Crystal record: AgCuGa2Te3Se (P1)

This crystal was built from AgCuGa2Te4 (I-4) by replacing 25% of the Te by Se in an ordered pattern.

Structure relaxed by HSE06 in our DFT code. Relaxed separately: r2SCAN (our DFT code) and the machine-learned potential SevenNet-0.

Computing times, on virtual CPUs of a shared AMD EPYC server
Method | k-points | One run
HSE06 (our DFT code) | 3×3×3 | 2.6 min on 1 CPU
r2SCAN (our DFT code) | 6×6×6 | 2.3 min on 2 CPUs
SevenNet-0 | n/a | under 1 s on 1 CPU
One run is the wall time to compute the 8-atom cell from scratch, at fixed geometry with those k-points, plus any analysis of its bands, orbitals and charges, which differs between methods. Semilocal runs correct the energies, forces and stresses of HSE06 (our DFT code) for a coarse k-mesh, and a single run's time leaves them out.

Spin-orbit coupling is left out of the properties listed below, though the crystal holds Te. The HSE06 k-mesh is coarse, which can put its gap about 0.05 eV off.

Property | HSE06 | r2SCAN | SevenNet-0
Band gap (eV) | 1.21 | 0.61 | n/a
Formation energy (eV/atom) | −0.447 | −0.379 | −0.335
Volume per atom (Å³) | 27.76 | 27.49 | 28.42
Bulk modulus (GPa) | 50 | 53 | 44
Harmonic-mean electron mass (m_e) | n/a | 0.072 | n/a
Harmonic-mean hole mass (m_e) | n/a | 0.19 | n/a

In HSE06 the gap is direct. Local-orbital PBEsol in the program CP2K disagrees on the band gap, giving 0.10 eV. PBEsol in our DFT code disagrees on the band gap, giving 0.20 eV.

At 0 K, PBEsol in our DFT code finds no imaginary vibration at the zone centre. Its HSE06 energy of mixing from AgCuGa2Te4 and AgCuGa2Se4 in the I-4 structure is +10 meV/atom.

{"space_group": "P1 (No. 1)", "abc_angstrom": [6.092, 6.136, 7.308], "angles": [65.3, 65.98, 89.81], "sites": [["Cu", "1a", 0.7324, 0.257, 0.5117], ["Ga", "1a", 0.4935, 0.4926, 0.9927], ["Ga", "1a", 0.2574, 0.7366, 0.5063], ["Ag", "1a", 0.0187, 0.0178, 0.9877], ["Se", "1a", 0.393, 0.3961, 0.7385], ["Te", "1a", 0.1236, 0.6051, 0.2609], ["Te", "1a", 0.8673, 0.8668, 0.7408], ["Te", "1a", 0.6141, 0.128, 0.2614]]}